Relaxed structures: MoWCo4

The amount of Mn in MoWCo4 was varied, by putting it in place of one Co atom in cells of 24 and 6 atoms. In each cell the atoms and the lattice relaxed.

Mn substituting for Co in MoWCo4 (F-43m), 6.25% Mn, spin-polarized, relaxed in PBEsol (VASP):
{"group": "R3m", "cell": {"a": 9.26, "c": 11.293}, "sites": [["Co", "9b", 0.0006, 0.5003, 0.3749], ["Co", "9b", 0.0837, 0.1674, 0.5396], ["Co", "9b", 0.1672, 0.0836, 0.21], ["Co", "18c", 0.0834, 0.4167, 0.5418], ["Mn", "3a", 0, 0, 0.3747], ["Mo", "3a", 0, 0, 0.9994], ["Mo", "9b", 0.1684, 0.3368, 0.3333], ["W", "3a", 0, 0, 0.7506], ["W", "9b", 0.0041, 0.502, 0.7503]]}

Mn substituting for Co in MoWCo4 (F-43m), 25% Mn, spin-polarized, relaxed in PBEsol (VASP):
6
Lattice="0 3.2994 3.2994 3.2661 0.0333 3.2661 3.2994 3.2994 0" pbc="T T T"
Co 2.462 2.486 2.462
Co 4.113 4.137 2.462
Mo 3.302 6.596 3.302
Mn 4.095 2.504 4.095
Co 2.462 4.137 4.113
W 4.92 4.978 4.92
